Relaxed structures: Pb2TiSnO6

In Pb2TiSnO6, every Pb atom was replaced by Ca or Sr. Each began in the structure of Pb2TiSnO6, and the atoms and the lattice relaxed within its symmetry.

Pb2TiSnO6 (P4/mmm), unstable to distortion according to a learned potential, relaxed in SCAN (VASP):
{"group": "P4/mmm", "cell": {"a": 4.001, "c": 7.971}, "sites": [["O", "2e", 0, 0.5, 0.5], ["O", "2f", 0, 0.5, 0], ["O", "2g", 0, 0, 0.2415], ["Pb", "2h", 0.5, 0.5, 0.2407], ["Sn", "1b", 0, 0, 0.5], ["Ti", "1a", 0, 0, 0]]}

Ca2TiSnO6 (P4/mmm), unstable to distortion according to a learned potential, relaxed in SCAN (VASP):
{"group": "P4/mmm", "cell": {"a": 3.941, "c": 7.872}, "sites": [["Ca", "2h", 0.5, 0.5, 0.2367], ["O", "2e", 0, 0.5, 0.5], ["O", "2f", 0, 0.5, 0], ["O", "2g", 0, 0, 0.2415], ["Sn", "1b", 0, 0, 0.5], ["Ti", "1a", 0, 0, 0]]}

Sr2TiSnO6 (P4/mmm), unstable to distortion according to a learned potential, relaxed in SCAN (VASP):
{"group": "P4/mmm", "cell": {"a": 3.989, "c": 7.963}, "sites": [["O", "2e", 0, 0.5, 0.5], ["O", "2f", 0, 0.5, 0], ["O", "2g", 0, 0, 0.2419], ["Sn", "1b", 0, 0, 0.5], ["Sr", "2h", 0.5, 0.5, 0.2411], ["Ti", "1a", 0, 0, 0]]}

Ca2TiSnO6 (P4/mmm), held on the lattice of Pb2TiSnO6, relaxed in r2SCAN (VASP):
{"group": "P4/mmm", "cell": {"a": 4.021, "c": 7.994}, "sites": [["Ca", "2h", 0.5, 0.5, 0.236], ["O", "2e", 0, 0.5, 0.5], ["O", "2f", 0, 0.5, 0], ["O", "2g", 0, 0, 0.2409], ["Sn", "1b", 0, 0, 0.5], ["Ti", "1a", 0, 0, 0]]}

Ca2TiSnO6 (P4/mmm), held on the lattice of Pb2TiSnO6, relaxed in PBEsol (VASP):
{"group": "P4/mmm", "cell": {"a": 4.01, "c": 7.967}, "sites": [["Ca", "2h", 0.5, 0.5, 0.2345], ["O", "2e", 0, 0.5, 0.5], ["O", "2f", 0, 0.5, 0], ["O", "2g", 0, 0, 0.2401], ["Sn", "1b", 0, 0, 0.5], ["Ti", "1a", 0, 0, 0]]}

Ca2TiSnO6 (P4/mmm), held on the lattice of Pb2TiSnO6, relaxed in SCAN (VASP):
{"group": "P4/mmm", "cell": {"a": 4.001, "c": 7.971}, "sites": [["Ca", "2h", 0.5, 0.5, 0.2368], ["O", "2e", 0, 0.5, 0.5], ["O", "2f", 0, 0.5, 0], ["O", "2g", 0, 0, 0.2414], ["Sn", "1b", 0, 0, 0.5], ["Ti", "1a", 0, 0, 0]]}
